TaSbO5 (P2/m)

TaSbO5 was derived from TaNbO5 (P2/m; itself made from Ta2O5 by substitution) by replacing Nb by Sb.

We optimised the atoms and lattice with plane-wave PBE in VASP, keeping the symmetry. We then ran the hybrid HSE06@PBE (GPAW) and r2SCAN+rVV10 (VASP) on the result. For comparison we relaxed it with the machine-learned potential MACE-MPA-0.

Computing times, on virtual CPUs of a shared server
Method | k-points | One run
PBE (VASP) | 4×7×4 | not given
r2SCAN+rVV10 (VASP) | 4×7×4 | not given
HSE06@PBE (GPAW) | 2×4×2 | 5.8 min on 4 CPUs
MACE-MPA-0 | n/a | under 1 s on 1 CPU
One run is the wall time to compute the 14-atom cell from scratch, at fixed geometry with those k-points, plus any analysis of its bands, orbitals and charges, which differs between methods.

A machine-learned potential finds that this structure, once disturbed, distorts and gains at least 7 meV per atom.

The crystal is monoclinic (P2/m). Its primitive cell in fractional coordinates:
a, b, c = 6.827, 3.868, 7.812 Å; α, β, γ = 90°, 106.21°, 90°
O 0.2081 0.5 0.9241
O 0.7919 0.5 0.0759
O 0.1215 0 0.6577
O 0.8785 0 0.3423
O 0.5 0 0
O 0.1953 0.5 0.42
O 0.8047 0.5 0.58
O 0.1278 0 0.1544
O 0.8722 0 0.8456
O 0.5 0 0.5
Sb 0.2046 0 0.4261
Sb 0.7954 0 0.5739
Ta 0.2097 0 0.9302
Ta 0.7903 0 0.0698

Ta has 6 O at 1.90 to 2.21 Å; Sb has 6 O at 1.93 to 2.14 Å.

At 0 K, MACE-MPA-0 finds a vibration that is very soft or unstable.

Property | Method and value
Band gap (eV) | PBE gives 0.45, HSE06@PBE gives 2.15, r2SCAN+rVV10 gives 0.96
Formation energy (eV/atom) | PBE gives −2.008
Volume per atom (Å³) | PBE gives 14.15, MACE-MPA-0 gives 14.24
Harmonic-mean electron mass (m_e) | PBE gives 0.346

In PBE the gap is indirect; the valence edge is mainly O p; the conduction edge is mainly Sb s and O p.